Relaxed structures: MoSeTe

A uniaxial stress strained a sheet of MoSeTe along a shortest lattice vector. Positive strain is tensile. The atoms and the rest of the lattice relaxed, so that the only stress is the imposed one.

A sheet of MoSeTe, -3% uniaxial strain along a shortest lattice vector, relaxed in PBE (GPAW):
3
Lattice="3.3282 0 0 -1.6641 2.9899 0 0 0 16.4954" pbc="T T F"
Se 0 1.999 6.493
Mo 1.664 0.986 8.124
Te 0 1.998 10.002

A sheet of MoSeTe, -1.5% uniaxial strain along a shortest lattice vector, relaxed in PBE (GPAW):
3
Lattice="3.3797 0 0 -1.6898 2.9809 0 0 0 16.4954" pbc="T T F"
Se 0 1.99 6.501
Mo 1.69 0.989 8.124
Te 0 1.99 9.994

A sheet of MoSeTe, +1.5% uniaxial strain along a shortest lattice vector, relaxed in PBE (GPAW):
3
Lattice="3.4826 0 0 -1.7413 2.9613 0 0 0 16.4954" pbc="T T F"
Se 0 1.972 6.515
Mo 1.741 0.992 8.125
Te 0 1.972 9.979

A sheet of MoSeTe, +3% uniaxial strain along a shortest lattice vector, relaxed in PBE (GPAW):
3
Lattice="3.5341 0 0 -1.767 2.9502 0 0 0 16.4954" pbc="T T F"
Se 0 1.961 6.522
Mo 1.767 0.994 8.125
Te 0 1.961 9.972

A sheet of MoSeTe, +3% uniaxial strain along a shortest lattice vector, other dimensions held, relaxed in PBE (GPAW):
3
Lattice="3.5341 0 0 -1.767 2.9714 0 0 0 16.4954" pbc="T T F"
Se 0 1.977 6.526
Mo 1.767 0.999 8.126
Te 0 1.977 9.967
